Relaxed structures: ScIn2Ga3N6

One point defect at a time was put into ScIn2Ga3N6: N vacancy (site 1 of 6); In-on-Ga antisite (site 1 of 3). The perfect cell has 36 atoms. Its lattice was held, and the atoms relaxed.

ScIn2Ga3N6 (Cm), relaxed in r2SCAN (VASP):
{"group": "Cm", "cell": {"a": 12.304, "b": 3.352, "c": 7.993, "beta": 104.71}, "sites": [["Ga", "2a", 0.0569, 0, 0.6016], ["Ga", "2a", 0.1127, 0, 0.2366], ["Ga", "2a", 0.2733, 0.5, 0.5496], ["In", "2a", 0.2166, 0.5, 0.9437], ["In", "2a", 0.4455, 0, 0.8814], ["N", "2a", 0.0952, 0.5, 0.0966], ["N", "2a", 0.1469, 0.5, 0.6667], ["N", "2a", 0.258, 0, 0.4107], ["N", "2a", 0.321, 0, 0.0227], ["N", "2a", 0.4275, 0.5, 0.7087], ["N", "2a", 0.4931, 0.5, 0.3556], ["Sc", "2a", 0.3932, 0, 0.286]]}

ScIn2Ga3N6 (Cm), relaxed in PBEsol (VASP):
{"group": "Cm", "cell": {"a": 12.269, "b": 3.339, "c": 7.97, "beta": 104.77}, "sites": [["Ga", "2a", 0.0569, 0, 0.6016], ["Ga", "2a", 0.1126, 0, 0.2363], ["Ga", "2a", 0.2735, 0.5, 0.5496], ["In", "2a", 0.2166, 0.5, 0.9438], ["In", "2a", 0.4455, 0, 0.8816], ["N", "2a", 0.0953, 0.5, 0.0966], ["N", "2a", 0.1471, 0.5, 0.6665], ["N", "2a", 0.2581, 0, 0.4104], ["N", "2a", 0.3214, 0, 0.0235], ["N", "2a", 0.4276, 0.5, 0.7086], ["N", "2a", 0.4926, 0.5, 0.3552], ["Sc", "2a", 0.3928, 0, 0.2862]]}

A neutral N vacancy (site 1 of 6) in ScIn2Ga3N6 (Cm), 36-atom cell, relaxed in r2SCAN (VASP):
35
Lattice="6.1519 -5.0279 -0.0007 6.1519 5.0279 -0.0007 -2.0291 0 7.7308" pbc="T T T"
N 9.993 -1.629 0.169
N 4.004 0 0.171
N 9.993 1.629 0.169
N 7.136 -3.412 0.705
N 7.136 3.412 0.705
Ga 0.904 0 1.832
Ga 7.082 -1.852 1.866
Ga 7.082 1.852 1.866
Sc 4.241 -3.364 2.194
Sc 4.269 0 2.215
Sc 4.241 3.364 2.194
N 5.37 -1.685 2.72
N 11.493 0 2.742
N 5.37 1.685 2.72
N 8.498 -1.689 3.175
N 2.35 0 3.164
N 8.498 1.689 3.175
Ga 2.261 -1.648 4.275
Ga 8.376 0 4.257
Ga 2.261 1.648 4.275
Ga 5.639 -1.675 4.655
Ga -0.532 0 4.651
Ga 5.639 1.675 4.655
N 6.612 -3.36 5.144
N 6.608 0 5.144
N 6.612 3.36 5.144
N 3.827 -1.677 5.477
N 9.963 0 5.452
N 3.827 1.677 5.477
In 3.647 -3.372 6.802
In 3.647 3.372 6.802
In 3.853 0 6.876
In 0.786 -1.658 7.281
In 0.786 1.658 7.281
In 6.663 0 7.383

A neutral N vacancy (site 1 of 6) in ScIn2Ga3N6 (Cm), 36-atom cell, relaxed in PBEsol (VASP):
35
Lattice="6.1343 -5.009 -0.0037 6.1343 5.009 -0.0037 -2.027 0 7.708" pbc="T T T"
N 9.963 -1.622 0.17
N 3.994 0 0.174
N 9.963 1.622 0.17
N 7.115 -3.395 0.697
N 7.115 3.395 0.697
Ga 0.9 0 1.822
Ga 7.058 -1.842 1.858
Ga 7.058 1.842 1.858
Sc 4.224 -3.351 2.187
Sc 4.253 0 2.206
Sc 4.224 3.351 2.187
N 5.348 -1.678 2.708
N 11.454 0 2.725
N 5.348 1.678 2.708
N 2.344 0 3.148
N 8.475 -1.681 3.157
N 8.475 1.681 3.157
Ga 8.354 0 4.239
Ga 2.256 -1.643 4.258
Ga 2.256 1.643 4.258
Ga 5.621 -1.668 4.64
Ga -0.533 0 4.637
Ga 5.621 1.668 4.64
N 6.594 -3.347 5.122
N 6.591 0 5.126
N 6.594 3.347 5.122
N 9.935 0 5.431
N 3.816 -1.67 5.459
N 3.816 1.67 5.459
In 3.631 -3.358 6.782
In 3.631 3.358 6.782
In 3.84 0 6.858
In 0.778 -1.651 7.258
In 0.778 1.651 7.258
In 6.639 0 7.358

A neutral In-on-Ga antisite (site 1 of 3) in ScIn2Ga3N6 (Cm), 36-atom cell, relaxed in r2SCAN (VASP):
36
Lattice="6.1519 -5.0279 -0.0007 6.1519 5.0279 -0.0007 -2.0291 0 7.7308" pbc="T T T"
N 10.056 -1.676 0.17
N 3.893 -0.006 0.189
N 10.045 1.682 0.188
N 7.135 -3.362 0.738
N 7.135 0.01 0.738
N 7.126 3.352 0.735
Ga 7.068 -1.676 1.79
Ga 0.904 -0.007 1.824
Ga 7.056 1.683 1.824
Sc 4.242 -3.361 2.198
Sc 4.242 0.009 2.198
Sc 4.248 3.352 2.214
N 5.322 -1.676 2.601
N 11.496 -0.008 2.747
N 5.345 1.684 2.748
N 8.471 -1.676 3.186
N 2.34 -0.017 3.163
N 8.492 1.693 3.162
Ga 2.207 -1.676 4.25
Ga 8.43 0.033 4.244
Ga 2.279 1.643 4.245
In 5.657 -1.676 4.67
Ga -0.513 -0.03 4.651
Ga 5.639 1.706 4.65
N 6.694 0.135 5.19
N 0.542 1.541 5.191
N 6.588 3.352 5.157
N 3.683 -1.676 5.548
N 9.989 0.005 5.475
N 3.838 1.671 5.476
In 3.672 -3.372 6.838
In 3.672 0.02 6.838
In 3.695 3.352 6.805
In 0.756 -1.676 7.288
In 6.911 0.015 7.316
In 0.759 1.661 7.317

A neutral In-on-Ga antisite (site 1 of 3) in ScIn2Ga3N6 (Cm), 36-atom cell, relaxed in PBEsol (VASP):
36
Lattice="6.1343 -5.009 -0.0037 6.1343 5.009 -0.0037 -2.027 0 7.708" pbc="T T T"
N 10.029 -1.67 0.17
N 3.882 -0.007 0.193
N 10.016 1.676 0.189
N 7.115 -3.349 0.733
N 7.115 0.01 0.733
N 7.105 3.339 0.729
Ga 7.049 -1.67 1.782
Ga 0.899 -0.008 1.817
Ga 7.034 1.677 1.813
Sc 4.225 -3.349 2.192
Sc 4.225 0.01 2.192
Sc 4.231 3.339 2.204
N 5.303 -1.67 2.585
N 11.458 -0.008 2.73
N 5.323 1.678 2.734
N 8.468 1.687 3.147
N 8.451 -1.67 3.169
N 2.333 -0.018 3.15
Ga 2.2 -1.67 4.236
Ga 8.409 0.032 4.226
Ga 2.275 1.638 4.23
Ga -0.514 -0.03 4.636
Ga 5.62 1.699 4.632
In 5.636 -1.67 4.653
N 6.569 3.339 5.137
N 6.676 0.135 5.167
N 0.542 1.535 5.171
N 3.67 -1.67 5.53
N 9.961 0.006 5.454
N 3.826 1.664 5.458
In 3.657 -3.359 6.818
In 3.657 0.02 6.818
In 3.678 3.339 6.784
In 0.747 -1.67 7.266
In 6.886 0.015 7.289
In 0.751 1.655 7.293
